Mg3Pt2Cd2 (R-3m)

Mg3Pt2Cd2 was derived from Mg3Ni2In2 (R-3m) by replacing Ni by Pt, then replacing In by Cd.

How was it computed?
We optimised the atoms and lattice with plane-wave r2SCAN in our DFT code, keeping the symmetry. For comparison we relaxed it with the hybrid HSE06 (our DFT code), PBEsol (our DFT code) and the machine-learned potential PET-OMat-S.

Computing times, on virtual CPUs of a shared AMD EPYC server
Method | k-points | One run
r2SCAN (our DFT code) | 9×9×9 | 64 s on 1 CPU
PBEsol (our DFT code) | 9×9×9 | 52 s on 1 CPU
rSCAN (VASP) | 9×9×9 | not given
HSE06 (our DFT code) | 7×7×7 | 42 s on 8 CPUs
PET-OMat-S | n/a | under 1 s on 1 CPU
One run is the wall time to compute the 7-atom cell from scratch, at fixed geometry with those k-points, plus any analysis of its bands, orbitals and charges, which differs between methods.

HSE06 tends to make a metal's bands too wide and its moments too large, so a GGA is often nearer to measurement. The density of states is a broadened average over interpolated bands, and can be 20% or more from the value at the Fermi level itself.

Where are the atoms?
The crystal is trigonal, R-3m (No. 166, hexagonal axes), with a = 4.632 Å, c = 21.502 Å. Its sites are Mg 3a (0, 0, 0), 6c (0, 0, 0.1338); Pt 6c (0, 0, 0.2567); Cd 6c (0, 0, 0.3944).

What is known of its stability?
At 0 K, PBEsol finds no imaginary vibration at the zone centre, though PET-OMat-S finds a vibration that is very soft or unstable.

What does the calculation predict?
Property | r2SCAN | HSE06 | PBEsol | PET-OMat-S
Formation energy (eV/atom) | −0.526 | −0.559 | −0.466 | −0.480
Volume per atom (Å³) | 19.03 | 19.14 | 18.73 | 19.57
Bulk modulus (GPa) | 90 | 83 | 89 | 79
Density of states at E_F (states/eV per atom) | 0.34 | 0.31 | 0.35 | n/a
Shear modulus (GPa) | 20 | n/a | 20 | 14
Debye temperature from elasticity (K) | 194 | n/a | 192 | 165
Highest phonon at Γ (cm⁻¹) | n/a | 308 | 312 | 300

It has no band gap in r2SCAN. It has none in HSE06 either. Local-orbital optB88-vdW in the program CP2K has no result, as it failed a test of convergence.